Relaxed structures from a DFT study of F on P's site in InP (F-43m)

They can include metastable forms and reference structures, such as a clean host or a free molecule. Learned potentials proposed many of the starting structures, and made any amorphous part.

A periodic cell (FIn27P26, charge -2), relaxed in r2SCAN+rVV10:
54
Lattice="-8.8286 0 8.8286 0 8.8286 8.8286 -8.8286 8.8286 0" pbc="T T T"
In -3.004 5.91 2.915
In -0.073 3.075 3.007
P -4.415 4.369 4.402
P -7.335 7.36 4.35
P -10.279 10.237 4.395
In -5.9 5.904 5.82
In -5.847 11.665 5.839
In -8.801 8.739 5.875
In -11.772 11.733 5.877
In -8.82 14.761 5.951
P -7.38 4.388 7.272
P -4.392 7.317 7.322
P -10.303 7.285 7.35
P -13.254 10.232 7.363
P -7.357 10.238 7.359
P -10.295 13.203 7.351
In -5.833 3.056 8.743
In -8.825 5.797 8.822
In -11.779 8.74 8.85
In -5.873 8.752 8.811
In -8.817 11.737 8.828
In -2.902 11.657 8.758
In -11.686 14.769 8.83
In -17.224 9.22 9.188
P -10.374 4.388 10.27
P -7.354 7.273 10.292
P -13.314 7.372 10.318
P -10.291 10.24 10.29
P -4.422 10.247 10.288
P -13.156 13.232 10.281
P -7.361 13.228 10.287
P -10.19 16.25 10.251
F -16.088 11.907 10.399
In -15.101 9.103 11.403
In -5.9 11.742 11.744
In -11.755 17.583 11.726
In -8.836 8.754 11.77
In -11.813 11.668 11.798
In -14.716 14.611 11.753
In -8.863 14.706 11.785
P -13.367 10.15 13.109
P -7.356 10.246 13.221
P -10.306 13.157 13.228
P -13.238 16.117 13.219
P -10.327 7.318 13.251
P -16.181 13.238 13.325
In -11.789 8.924 14.687
In -8.885 11.661 14.737
In -11.775 14.633 14.699
In -14.737 17.576 14.701
P -13.242 13.155 16.171
P -10.196 10.128 16.271
P -16.207 16.229 16.257
In -14.689 14.701 17.615

A periodic cell (FIn27P26, charge -2), relaxed in r2SCAN+rVV10:
54
Lattice="-8.8286 0 8.8286 0 8.8286 8.8286 -8.8286 8.8286 0" pbc="T T T"
In -3.01 5.888 2.923
In -0.094 3.098 3.032
P -4.428 4.359 4.415
P -7.352 7.336 4.373
P -10.287 10.243 4.41
In -5.923 5.876 5.844
In -5.881 11.671 5.839
In -8.813 8.734 5.882
In -11.778 11.737 5.897
In -0.015 5.966 5.975
P -7.413 4.363 7.291
P -10.322 7.281 7.349
P -4.424 7.317 7.324
P -13.26 10.236 7.38
P -7.38 10.243 7.366
P -10.31 13.218 7.366
In -5.87 3.035 8.765
In -8.848 5.799 8.823
In -5.9 8.753 8.816
In -2.923 11.636 8.757
In -8.838 11.745 8.839
In -11.704 14.789 8.839
In -11.789 8.732 8.857
In -17.224 9.253 9.198
P -10.386 4.372 10.264
P -7.378 7.273 10.297
P -13.31 7.351 10.325
P -10.31 10.241 10.296
P -4.441 10.239 10.296
P -13.183 13.242 10.277
P -7.371 13.224 10.299
P -10.193 16.261 10.262
F -16.03 11.832 10.514
In -15.125 9.043 11.403
In -11.764 17.588 11.738
In -8.856 8.755 11.777
In -11.845 11.67 11.789
In -5.914 11.736 11.758
In -14.733 14.619 11.762
In -8.881 14.698 11.792
P -13.419 10.157 13.089
P -7.368 10.236 13.232
P -10.328 13.143 13.229
P -13.246 16.119 13.229
P -10.355 7.323 13.254
P -16.207 13.269 13.346
In -11.844 8.926 14.668
In -8.914 11.639 14.741
In -11.791 14.62 14.703
In -14.739 17.578 14.716
P -13.259 13.144 16.174
P -10.23 10.1 16.263
P -16.208 16.238 16.278
In -14.698 14.693 17.623

A periodic cell (FIn27P26, charge -3, atomic moments summing to 0.5 μB), relaxed in r2SCAN+rVV10:
54
Lattice="-8.8286 0 8.8286 0 8.8286 8.8286 -8.8286 8.8286 0" pbc="T T T"
In -3.053 5.96 2.925
In -0.196 3.273 3.188
P -4.426 4.388 4.41
P -7.304 7.343 4.35
P -10.26 10.239 4.379
In -5.884 11.682 5.849
In -5.96 5.846 5.893
In -8.778 8.727 5.856
In -11.742 11.749 5.856
In -0.031 6.058 6.052
P -10.275 7.256 7.324
P -4.419 7.305 7.33
P -13.178 10.242 7.28
P -7.338 4.285 7.373
P -7.372 10.239 7.371
P -10.311 13.237 7.369
In -8.815 5.759 8.81
In -11.758 8.75 8.773
In -5.896 8.733 8.821
In -2.907 11.643 8.778
In -8.838 11.752 8.831
In -14.981 11.352 8.91
In -11.801 14.691 8.894
In -17.165 9.248 9.14
P -13.334 13.08 10.184
P -10.21 16.226 10.201
P -10.43 4.432 10.285
P -7.386 7.265 10.306
P -13.298 7.404 10.273
P -10.31 10.243 10.28
P -4.435 10.236 10.294
P -7.352 13.227 10.287
F -16.18 12.016 10.729
In -15.101 9.108 11.345
In -11.874 11.702 11.748
In -14.744 14.535 11.717
In -11.735 17.566 11.699
In -8.851 8.777 11.775
In -5.902 11.741 11.764
In -8.865 14.728 11.773
P -13.411 10.179 13.1
P -7.352 10.238 13.238
P -10.307 13.135 13.193
P -13.23 16.073 13.157
P -10.359 7.358 13.267
P -16.211 13.36 13.459
In -11.851 8.948 14.699
In -11.763 14.624 14.667
In -14.652 17.574 14.666
In -8.877 11.689 14.756
P -13.226 13.15 16.166
P -10.21 10.129 16.267
P -16.13 16.276 16.278
In -14.667 14.688 17.62

A periodic cell (FIn64P63), relaxed in r2SCAN+rVV10:
128
Lattice="-11.7714 0 11.7714 0 11.7714 11.7714 -11.7714 11.7714 0" pbc="T T T"
In -5.875 2.938 2.945
In -5.854 8.781 2.952
In -8.779 11.543 2.987
In -14.66 11.827 2.964
P -13.046 13.346 4.224
P -4.392 4.403 4.409
P -7.344 7.327 4.427
P -10.335 10.232 4.454
In -11.786 11.824 5.836
In -14.629 14.691 5.807
In -8.827 2.938 5.896
In -11.773 5.865 5.906
In -5.87 5.851 5.903
In -14.71 8.841 5.888
In -8.819 8.783 5.915
In -2.947 8.834 5.892
In -17.639 11.785 5.904
P -13.236 10.34 7.327
P -10.296 13.242 7.344
P -13.231 16.176 7.341
P -7.364 4.402 7.38
P -10.307 7.338 7.383
P -4.412 7.35 7.359
P -7.36 10.297 7.351
P -16.182 13.287 7.362
In -14.711 5.897 8.83
In -17.654 8.84 8.832
In -5.879 8.834 8.825
In -11.771 8.865 8.81
In -14.725 11.782 8.817
In -8.827 11.778 8.823
In -11.768 14.708 8.821
In -14.727 17.624 8.817
In -11.778 20.556 8.802
In -11.74 2.958 8.861
In -8.826 5.871 8.863
In -20.579 11.825 8.883
In -17.738 14.69 8.916
P -10.3 4.425 10.345
P -13.266 7.414 10.275
P -7.353 7.372 10.302
P -16.215 10.339 10.305
P -10.294 10.312 10.3
P -4.405 10.299 10.305
P -13.246 13.242 10.296
P -7.347 13.243 10.296
P -16.203 16.175 10.312
P -10.295 16.175 10.294
P -13.251 19.101 10.292
P -19.321 13.344 10.499
In -11.803 5.935 11.738
In -11.81 23.32 11.729
In -14.681 2.956 11.801
In -5.914 5.872 11.774
In -8.83 8.836 11.78
In -14.732 8.864 11.771
In -17.706 11.823 11.755
In -11.772 11.779 11.77
In -5.876 11.778 11.775
In -14.721 14.708 11.774
In -8.823 14.709 11.769
In -11.777 17.635 11.766
In -8.817 20.536 11.763
In -14.738 20.559 11.765
In -20.977 14.701 12.156
P -13.2 4.427 13.242
P -16.159 7.336 13.235
P -10.296 7.36 13.246
P -19.085 10.229 13.206
P -13.242 10.311 13.248
P -7.351 10.312 13.244
F -22.046 12.125 13.228
P -16.198 13.241 13.246
P -10.297 13.245 13.245
P -4.398 13.242 13.245
P -13.248 16.175 13.247
P -7.347 16.175 13.242
P -10.298 19.095 13.244
P -19.167 16.198 13.25
P -16.204 19.112 13.255
P -13.276 22.007 13.284
In -23.165 14.71 14.344
In -14.681 5.871 14.718
In -11.763 8.835 14.712
In -5.858 8.869 14.72
In -14.719 11.777 14.714
In -8.822 11.781 14.72
In -17.685 14.729 14.689
In -11.773 14.709 14.719
In -14.73 17.637 14.72
In -8.82 17.635 14.722
In -11.778 20.537 14.725
In -20.559 17.708 14.754
P -19.195 13.229 16.117
P -22.063 16.202 16.149
P -13.242 7.372 16.19
P -16.191 10.297 16.182
P -10.299 10.312 16.191
P -13.246 13.242 16.194
P -7.348 13.243 16.195
P -16.204 16.166 16.194
P -10.301 16.175 16.195
P -13.258 19.096 16.206
P -19.098 19.191 16.215
P -16.149 22.114 16.188
In -11.769 5.873 17.629
In -17.683 11.774 17.63
In -20.624 14.729 17.628
In -8.823 8.868 17.683
In -11.767 11.778 17.667
In -14.718 14.711 17.666
In -17.655 17.668 17.658
P -13.237 10.298 19.138
P -16.184 13.218 19.129
P -10.297 13.241 19.145
P -19.119 16.165 19.109
P -22.059 19.11 19.109
P -16.183 19.14 19.129
P -13.245 16.166 19.153
P -19.126 22.113 19.164
In -14.685 11.776 20.629
In -17.646 14.711 20.595
In -20.593 17.636 20.583
P -22.031 22.003 22.034
P -13.171 13.23 22.142
P -16.159 16.165 22.068
P -19.107 19.095 22.054
In -17.635 17.636 23.54

A periodic cell (FIn64P63, charge +2), relaxed in r2SCAN+rVV10:
128
Lattice="-11.7714 0 11.7714 0 11.7714 11.7714 -11.7714 11.7714 0" pbc="T T T"
In -5.899 2.95 2.949
In -5.893 8.833 2.948
In -8.838 11.661 2.92
In -2.979 5.929 2.956
In -0.266 3.208 3.204
P -4.423 4.424 4.414
P -7.367 7.363 4.408
P -10.349 10.297 4.401
P -13.271 13.212 4.441
In -8.826 2.951 5.875
In -2.975 2.971 5.917
In -5.891 5.905 5.888
In -0.017 5.929 5.92
In -8.827 8.838 5.878
In -2.954 8.846 5.895
In -11.764 11.773 5.925
In -5.91 11.769 5.863
In -8.83 14.689 5.908
P -10.316 7.369 7.343
P -7.364 4.422 7.356
P -4.417 7.364 7.36
P -13.253 10.298 7.355
P -7.367 10.307 7.351
P -16.191 13.238 7.362
P -10.304 13.244 7.376
P -13.244 16.194 7.365
In -5.868 2.97 8.81
In -8.819 5.926 8.802
In -2.946 5.905 8.834
In -11.776 8.839 8.83
In -5.88 8.846 8.822
In -0.008 8.832 8.833
In -14.709 11.776 8.833
In -8.827 11.769 8.84
In -2.924 11.77 8.85
In -11.779 14.722 8.841
In -5.887 14.7 8.826
In -8.83 17.634 8.824
P -10.343 4.436 10.284
P -13.253 7.359 10.29
P -7.357 7.372 10.3
P -16.186 10.295 10.288
P -10.308 10.304 10.299
P -4.41 10.307 10.309
P -19.11 13.204 10.28
P -13.245 13.242 10.3
P -7.36 13.243 10.302
P -16.185 16.193 10.307
P -10.3 16.181 10.302
P -13.238 19.135 10.31
In -8.593 3.177 11.533
In -11.766 5.946 11.779
In -5.861 5.925 11.761
In -14.713 8.837 11.768
In -2.938 8.838 11.77
In -8.823 8.855 11.765
In -17.615 11.767 11.778
In -11.771 11.779 11.774
In -5.899 11.769 11.768
In -14.704 14.721 11.768
In -8.832 14.71 11.774
In -2.969 14.69 11.77
In -11.775 17.647 11.77
In -5.883 17.634 11.77
In -8.816 20.536 11.756
In -11.755 23.432 11.778
P -13.269 4.443 13.202
P -16.202 7.369 13.226
P -10.303 7.394 13.243
P -19.133 10.286 13.192
P -13.246 10.303 13.237
F -22.034 12.616 13.202
P -16.17 13.243 13.241
P -10.301 13.243 13.244
P -4.434 13.245 13.246
P -13.242 16.182 13.245
P -7.36 16.181 13.242
P -10.301 19.112 13.243
P -7.357 10.305 13.25
P -19.116 16.207 13.284
P -16.174 19.14 13.259
P -13.233 22.069 13.292
In -8.84 5.945 14.707
In -5.89 8.838 14.717
In -11.782 8.854 14.723
In -14.705 11.768 14.718
In -8.832 11.78 14.714
In -2.986 11.773 14.707
In -17.635 14.691 14.715
In -11.771 14.71 14.713
In -14.719 17.637 14.714
In -8.828 17.647 14.716
In -11.785 20.54 14.726
P -19.197 13.241 16.117
P -13.249 7.371 16.189
P -16.194 10.306 16.178
P -10.296 10.304 16.188
P -13.243 13.242 16.184
P -7.358 13.243 16.189
P -22.035 16.213 16.209
P -16.193 16.17 16.189
P -10.303 16.182 16.184
P -19.123 19.13 16.194
P -13.258 19.101 16.2
P -16.187 22.069 16.195
In -11.777 11.768 17.647
In -8.829 8.836 17.654
In -5.892 11.776 17.653
In -14.717 14.7 17.657
In -17.657 17.648 17.657
In -11.773 17.638 17.66
In -14.718 20.592 17.659
P -13.237 10.306 19.135
P -16.188 13.228 19.127
P -10.3 13.243 19.112
P -19.126 16.169 19.119
P -13.248 16.171 19.133
P -22.058 19.139 19.144
P -16.187 19.117 19.126
P -19.12 22.066 19.127
In -8.838 11.767 20.557
In -11.776 14.692 20.575
In -14.718 17.649 20.596
In -17.655 20.589 20.595
P -13.178 13.241 22.138
P -16.18 16.17 22.066
P -19.113 19.096 22.054
P -22.024 22.057 22.075

A periodic cell (FIn64P63), relaxed in r2SCAN+rVV10:
128
Lattice="-11.7714 0 11.7714 0 11.7714 11.7714 -11.7714 11.7714 0" pbc="T T T"
In -5.871 2.935 2.942
In -5.85 8.778 2.953
In -8.78 11.531 2.988
In -14.654 11.827 2.96
P -13.047 13.349 4.224
P -4.392 4.403 4.408
P -7.344 7.33 4.427
P -10.336 10.228 4.459
In -11.783 11.828 5.831
In -14.628 14.688 5.805
In -8.829 2.935 5.9
In -5.87 5.85 5.902
In -14.709 8.844 5.885
In -8.818 8.78 5.919
In -2.945 8.829 5.894
In -17.636 11.797 5.907
P -13.243 10.35 7.325
P -10.292 13.244 7.342
P -13.232 16.173 7.341
P -7.363 4.402 7.379
P -10.309 7.336 7.385
P -4.411 7.348 7.36
P -7.356 10.297 7.353
P -16.184 13.302 7.36
In -14.71 5.904 8.831
In -17.657 8.844 8.833
In -5.878 8.83 8.826
In -11.772 8.874 8.8
In -14.73 11.797 8.812
In -8.826 11.775 8.823
In -11.765 14.706 8.821
In -14.725 17.619 8.818
In -11.776 20.547 8.797
In -11.749 2.955 8.86
In -8.825 5.868 8.866
In -20.582 11.827 8.889
In -2.914 11.773 8.856
In -17.739 14.687 8.917
P -10.316 4.433 10.343
P -13.268 7.431 10.273
P -7.356 7.372 10.305
P -16.217 10.35 10.3
P -10.296 10.312 10.299
P -4.405 10.296 10.305
P -13.246 13.249 10.296
P -7.348 13.241 10.295
P -16.203 16.173 10.312
P -10.292 16.175 10.294
P -13.251 19.1 10.292
P -19.32 13.349 10.497
In -11.809 5.951 11.733
In -11.816 23.297 11.723
In -14.682 2.955 11.794
In -5.917 5.868 11.774
In -8.831 8.838 11.78
In -14.741 8.873 11.77
In -17.711 11.828 11.759
In -11.773 11.78 11.769
In -5.873 11.776 11.774
In -14.722 14.705 11.778
In -8.821 14.707 11.771
In -11.776 17.632 11.767
In -14.744 20.548 11.766
In -8.814 20.535 11.762
In -9.216 2.947 12.163
P -13.201 4.435 13.226
P -16.156 7.335 13.233
P -10.297 7.366 13.245
P -19.079 10.224 13.207
P -13.243 10.312 13.246
P -7.35 10.313 13.244
F -22.056 12.052 13.227
P -10.296 13.243 13.246
P -4.393 13.244 13.239
P -13.248 16.175 13.25
P -7.345 16.176 13.241
P -10.297 19.093 13.245
P -16.2 13.243 13.251
P -19.165 16.202 13.263
P -16.21 19.106 13.258
P -13.285 21.997 13.283
In -11.383 2.951 14.33
In -14.677 5.869 14.717
In -11.762 8.838 14.712
In -5.854 8.872 14.721
In -14.719 11.774 14.717
In -8.819 11.78 14.723
In -17.682 14.725 14.697
In -11.771 14.706 14.72
In -14.73 17.634 14.723
In -8.818 17.633 14.724
In -11.78 20.534 14.727
In -20.557 17.72 14.757
P -19.192 13.222 16.122
P -22.051 16.204 16.15
P -13.238 7.373 16.187
P -16.189 10.297 16.187
P -10.297 10.312 16.193
P -13.246 13.241 16.195
P -7.348 13.25 16.194
P -16.207 16.169 16.198
P -10.301 16.176 16.197
P -13.26 19.093 16.209
P -19.097 19.199 16.217
P -16.149 22.122 16.189
In -11.769 5.869 17.626
In -17.68 11.773 17.634
In -20.616 14.725 17.631
In -8.821 8.872 17.689
In -11.768 11.775 17.669
In -14.718 14.709 17.666
In -11.775 17.634 17.679
In -17.654 17.675 17.66
P -13.237 10.296 19.137
P -16.182 13.223 19.131
P -10.303 13.244 19.15
P -19.116 16.169 19.106
P -22.055 19.105 19.103
P -16.182 19.146 19.132
P -13.25 16.169 19.154
P -19.125 22.121 19.164
In -17.647 14.71 20.595
In -20.59 17.634 20.583
P -22.031 21.994 22.026
P -13.174 13.222 22.14
P -16.159 16.169 22.063
P -19.104 19.093 22.053
In -17.634 17.634 23.538

A periodic cell (FIn64P63, charge -1, atomic moments summing to 0.6 μB), relaxed in r2SCAN+rVV10:
128
Lattice="-11.7714 0 11.7714 0 11.7714 11.7714 -11.7714 11.7714 0" pbc="T T T"
In -2.965 5.902 2.944
In -5.917 8.835 2.937
P -4.406 4.399 4.414
P -7.355 7.333 4.416
P -10.286 10.284 4.371
P -13.18 13.232 4.361
In -8.805 14.654 5.849
In -5.882 5.87 5.889
In -8.834 8.834 5.855
In -2.952 8.842 5.893
In -11.737 11.73 5.858
In -17.648 11.765 5.892
In -14.684 14.697 5.864
In -11.772 17.696 5.928
P -10.305 7.357 7.341
P -13.247 10.3 7.342
P -7.361 10.295 7.341
P -10.304 13.226 7.348
P -7.357 4.398 7.365
P -4.414 7.348 7.357
P -16.182 13.25 7.361
P -13.239 16.178 7.357
In -8.827 5.901 8.807
In -11.777 8.826 8.814
In -5.878 8.842 8.819
In -14.717 11.761 8.826
In -8.83 11.758 8.82
In -11.767 14.7 8.825
In -5.874 14.686 8.814
In -14.714 17.65 8.829
In -8.825 17.621 8.81
In -17.679 14.697 8.859
In -11.764 20.626 8.876
P -10.338 4.441 10.261
P -13.255 7.362 10.287
P -7.349 7.358 10.293
P -16.201 10.3 10.295
P -10.303 10.288 10.296
P -4.399 10.295 10.301
P -13.244 13.231 10.298
P -7.352 13.221 10.296
P -16.186 16.177 10.304
P -10.299 16.168 10.301
P -13.239 19.112 10.303
P -19.181 13.231 10.362
In -8.773 3.134 11.729
In -2.907 14.642 11.74
In -11.778 5.907 11.766
In -14.728 8.826 11.766
In -8.823 8.824 11.769
In -17.685 11.729 11.807
In -11.772 11.76 11.77
In -5.875 11.758 11.773
In -14.717 14.7 11.775
In -8.822 14.695 11.766
In -11.763 17.65 11.779
In -5.865 17.616 11.768
In -17.615 17.695 11.771
In -14.665 20.627 11.778
In -23.167 11.911 12.14
P -13.282 4.442 13.206
P -16.203 7.358 13.237
P -10.297 7.356 13.245
P -13.245 10.288 13.24
P -7.351 10.289 13.246
P -16.194 13.226 13.238
P -10.299 13.23 13.243
P -13.241 16.168 13.243
P -7.355 16.165 13.244
P -10.297 19.12 13.244
P -13.173 22.072 13.229
P -19.173 10.285 13.256
P -4.401 13.223 13.25
P -19.069 16.237 13.271
P -16.152 19.149 13.25
F -21.959 14.531 13.359
In -20.967 11.868 14.349
In -8.818 5.904 14.724
In -11.774 8.824 14.719
In -14.722 11.758 14.713
In -8.825 11.76 14.716
In -17.693 14.654 14.736
In -11.776 14.695 14.72
In -5.878 14.698 14.711
In -14.731 17.621 14.716
In -8.833 17.646 14.708
In -17.638 20.604 14.723
In -11.798 20.566 14.744
In -14.672 23.505 14.681
In -11.813 3.138 14.774
P -19.281 13.15 16.033
P -13.25 7.358 16.193
P -16.202 10.294 16.181
P -10.295 10.289 16.191
P -13.245 13.221 16.19
P -7.352 13.23 16.189
P -16.206 16.144 16.185
P -22.041 16.239 16.247
P -10.298 16.166 16.186
P -19.112 19.139 16.199
P -13.257 19.071 16.203
P -16.162 22.078 16.192
In -17.732 11.793 17.582
In -11.769 11.758 17.668
In -14.728 14.686 17.667
In -8.831 14.697 17.663
In -17.656 17.635 17.657
In -11.774 17.617 17.676
In -20.589 20.603 17.674
In -14.71 20.576 17.655
P -13.241 10.294 19.143
P -16.198 13.194 19.115
P -10.291 13.223 19.14
P -19.127 16.143 19.108
P -13.244 16.139 19.147
P -16.183 19.108 19.128
P -19.119 22.077 19.148
P -22.062 19.149 19.162
In -14.663 11.796 20.65
In -11.802 14.642 20.634
In -14.714 17.63 20.599
In -17.657 20.575 20.602
In -20.63 23.503 20.638
P -16.165 16.139 22.069
P -19.109 19.07 22.055
P -22.081 22.069 22.137
P -13.109 13.137 22.203
In -20.567 20.565 23.514

A periodic cell (FIn64P63, charge +1, atomic moments summing to 0.5 μB), relaxed in r2SCAN+rVV10:
128
Lattice="-11.7714 0 11.7714 0 11.7714 11.7714 -11.7714 11.7714 0" pbc="T T T"
In -5.888 2.943 2.944
In -5.878 8.817 2.947
In -8.818 11.651 2.949
In -2.945 0.017 2.95
In -2.942 5.893 2.953
P -4.412 4.414 4.411
P -7.359 7.352 4.413
P -10.335 10.281 4.419
P -13.187 13.265 4.359
In -5.883 0.009 5.888
In -2.925 2.949 5.869
In -5.883 5.884 5.89
In -0.01 5.893 5.885
In -14.715 8.828 5.887
In -8.825 8.819 5.893
In -2.948 8.839 5.891
In -11.778 11.788 5.888
In -8.836 14.709 5.891
P -13.248 10.311 7.348
P -7.362 4.413 7.36
P -10.309 7.354 7.361
P -4.414 7.361 7.358
P -7.362 10.306 7.352
P -10.302 13.242 7.359
P -16.186 13.257 7.358
P -13.24 16.186 7.356
In -8.822 0.015 8.824
In -5.904 2.949 8.847
In -14.714 5.888 8.828
In -8.819 5.893 8.831
In -2.947 5.885 8.826
In -17.656 8.828 8.827
In -11.773 8.844 8.822
In -5.881 8.839 8.825
In -0.004 8.818 8.822
In -14.717 11.78 8.825
In -8.83 11.773 8.832
In -11.773 14.714 8.832
In -5.885 14.707 8.827
In -8.827 17.642 8.82
P -10.328 4.428 10.303
P -13.254 7.378 10.288
P -7.357 7.369 10.3
P -16.194 10.311 10.294
P -10.303 10.305 10.299
P -4.408 10.306 10.305
P -13.245 13.244 10.298
P -7.357 13.242 10.299
P -16.189 16.185 10.305
P -10.298 16.181 10.298
P -13.241 19.124 10.303
P -19.184 13.262 10.355
In -8.876 3 11.818
In -11.782 5.926 11.763
In -5.888 5.893 11.762
In -14.721 8.843 11.77
In -8.829 8.841 11.772
In -2.949 8.82 11.769
In -17.654 11.786 11.764
In -11.772 11.777 11.771
In -5.889 11.773 11.773
In -14.712 14.714 11.771
In -8.829 14.71 11.772
In -2.949 14.71 11.778
In -11.774 17.643 11.769
In -5.877 17.642 11.77
In -8.819 20.551 11.763
In -11.779 23.423 11.76
P -13.241 4.43 13.216
P -16.182 7.354 13.234
P -10.301 7.37 13.243
P -19.121 10.278 13.207
P -13.244 10.305 13.24
P -7.356 10.305 13.245
F -22.049 12.537 13.224
P -16.184 13.242 13.241
P -10.3 13.243 13.243
P -4.416 13.242 13.244
P -13.245 16.181 13.245
P -7.355 16.181 13.24
P -10.3 19.111 13.243
P -19.133 16.199 13.271
P -16.189 19.126 13.252
P -13.247 22.053 13.279
In -11.722 3.002 14.664
In -8.821 5.926 14.724
In -11.772 8.841 14.714
In -5.88 8.844 14.716
In -14.711 11.773 14.714
In -8.828 11.777 14.715
In -17.652 14.709 14.709
In -11.771 14.71 14.714
In -14.723 17.642 14.716
In -8.826 17.643 14.717
In -11.779 20.552 14.723
P -19.184 13.242 16.132
P -13.244 7.369 16.187
P -16.192 10.306 16.182
P -10.298 10.305 16.186
P -13.244 13.242 16.186
P -7.355 13.244 16.187
P -22.045 16.201 16.184
P -16.196 16.175 16.191
P -10.302 16.181 16.187
P -19.117 19.15 16.197
P -13.255 19.106 16.198
P -16.177 22.083 16.191
In -17.676 11.776 17.639
In -8.827 8.844 17.663
In -11.771 11.773 17.653
In -14.716 14.707 17.658
In -8.828 14.714 17.654
In -11.773 17.642 17.665
In -17.658 17.659 17.657
P -13.238 10.306 19.135
P -16.186 13.233 19.129
P -10.298 13.242 19.126
P -19.124 16.174 19.119
P -13.249 16.175 19.137
P -22.063 19.126 19.125
P -16.186 19.128 19.128
P -19.123 22.082 19.136
In -14.695 11.776 20.619
In -11.766 14.71 20.593
P -13.189 13.243 22.126
P -16.176 16.175 22.065
P -19.116 19.105 22.058
P -22.035 22.05 22.064

A periodic cell (FIn27P26, charge +2), relaxed in r2SCAN+rVV10:
54
Lattice="-8.8286 0 8.8286 0 8.8286 8.8286 -8.8286 8.8286 0" pbc="T T T"
In -2.923 5.865 2.944
In -5.905 8.791 3.025
In -8.826 11.703 3.016
P -4.401 4.392 4.404
P -7.408 7.343 4.426
P -10.282 10.214 4.428
In -5.847 5.91 5.847
In -11.721 11.776 5.848
In -11.767 5.874 5.909
In -2.943 8.798 5.859
In -5.87 11.76 5.938
In -8.823 14.68 5.856
In -8.835 8.794 5.964
P -7.377 4.43 7.316
P -13.2 10.257 7.329
P -10.312 7.32 7.405
P -4.399 7.349 7.36
P -7.344 10.274 7.373
P -10.272 13.221 7.356
In -5.597 3.215 8.555
In -0.14 8.664 8.723
In -5.875 8.815 8.835
In -8.811 11.753 8.83
In -2.951 11.755 8.848
In -11.726 14.728 8.804
In -8.813 5.881 8.859
In -11.751 8.825 8.866
In -5.881 14.679 8.855
P -10.244 4.34 10.301
P -7.338 7.34 10.302
P -13.277 7.374 10.303
P -10.272 10.282 10.305
P -4.405 10.271 10.305
P -7.346 13.208 10.309
P -13.187 13.256 10.339
P -10.286 16.156 10.37
F -16.351 10.099 10.786
In -5.883 5.894 11.775
In -8.807 8.811 11.763
In -2.984 8.808 11.792
In -11.726 11.74 11.771
In -5.869 11.748 11.768
In -8.811 14.641 11.79
P -10.278 7.34 13.23
P -13.258 10.322 13.231
P -7.345 10.28 13.229
P -16.133 13.186 13.229
P -10.306 13.22 13.266
P -13.244 16.151 13.27
In -5.893 8.827 14.691
In -8.806 11.742 14.68
P -10.288 10.313 16.186
P -13.227 13.231 16.212
P -16.148 16.162 16.192

A periodic cell (FIn27P26), relaxed in r2SCAN+rVV10:
54
Lattice="-8.8286 0 8.8286 0 8.8286 8.8286 -8.8286 8.8286 0" pbc="T T T"
In -8.844 11.779 3.126
In -5.783 8.754 3.2
P -4.393 4.378 4.396
P -10.317 10.216 4.448
P -7.363 7.272 4.474
In -5.844 5.806 5.93
In -8.819 8.782 5.928
In -11.783 11.753 5.908
In -5.855 11.752 5.921
In -8.818 14.725 5.922
In -2.857 8.776 5.954
P -13.269 10.239 7.331
P -7.362 4.334 7.352
P -10.314 7.303 7.364
P -4.385 7.31 7.378
P -7.338 10.262 7.365
P -10.282 13.207 7.366
In -8.812 5.837 8.804
In -11.775 8.817 8.811
In -5.869 8.791 8.831
In -17.318 9.141 8.842
In -8.811 11.739 8.832
In -15.058 11.375 8.853
In -11.756 14.663 8.864
P -13.385 13.041 10.188
P -10.153 16.285 10.197
P -10.243 4.337 10.317
P -7.355 7.313 10.283
P -13.276 7.382 10.32
P -10.294 10.262 10.288
P -4.397 10.278 10.281
P -7.339 13.225 10.285
F -15.959 10.425 11.539
In -11.807 11.752 11.717
In -14.701 14.625 11.699
In -8.828 14.732 11.713
In -11.726 17.615 11.698
In -11.754 5.868 11.761
In -8.813 8.803 11.756
In -5.879 11.746 11.752
P -13.21 16.115 13.138
P -10.277 7.323 13.237
P -7.346 10.272 13.218
P -10.316 13.24 13.159
P -13.138 10.294 13.345
P -16.136 13.252 13.303
In -8.854 11.783 14.643
In -14.663 17.591 14.622
In -11.765 14.692 14.671
P -10.245 10.304 16.187
P -13.215 13.25 16.2
P -16.147 16.206 16.164
In -11.748 11.747 17.637
In -14.719 14.722 17.643

A periodic cell (FIn27P26, charge -1, atomic moments summing to 0.6 μB), relaxed in r2SCAN+rVV10:
54
Lattice="-8.8286 0 8.8286 0 8.8286 8.8286 -8.8286 8.8286 0" pbc="T T T"
P -4.41 4.369 4.389
P -7.367 7.323 4.35
P -10.244 10.27 4.365
In -5.897 5.881 5.823
In -8.806 8.76 5.857
In -11.756 11.741 5.861
P -7.388 4.38 7.308
P -10.316 7.315 7.323
P -4.406 7.319 7.311
P -7.356 10.251 7.335
P -10.287 13.214 7.334
P -13.257 10.279 7.379
In -5.803 3.108 8.788
In -8.827 5.868 8.794
In -2.868 5.934 8.799
In -11.78 8.766 8.829
In -5.872 8.783 8.796
In -2.882 11.642 8.763
In -8.816 11.744 8.808
In -17.283 8.967 9.182
P -10.316 4.383 10.236
P -13.289 7.333 10.272
P -7.347 7.313 10.279
P -4.404 10.245 10.284
P -10.291 10.252 10.271
P -7.35 13.206 10.282
P -13.148 13.282 10.309
P -10.225 16.172 10.295
F -15.835 11.423 10.575
In -15.127 8.953 11.353
In -11.805 5.885 11.732
In -5.886 11.731 11.743
In -11.738 17.605 11.737
In -8.834 3.091 11.805
In -8.829 8.784 11.754
In -11.819 11.662 11.775
In -8.866 14.633 11.796
In -14.685 14.706 11.764
P -13.4 10.14 13.06
P -10.313 7.321 13.219
P -7.343 10.243 13.227
P -10.313 13.111 13.252
P -16.145 13.275 13.291
P -13.207 16.159 13.252
In -14.683 11.667 14.638
In -8.822 5.93 14.747
In -11.805 8.869 14.651
In -11.767 14.624 14.696
In -14.719 17.605 14.723
In -8.864 11.635 14.751
P -13.216 13.118 16.15
P -16.168 16.174 16.231
P -10.188 10.095 16.275
In -14.669 14.643 17.599
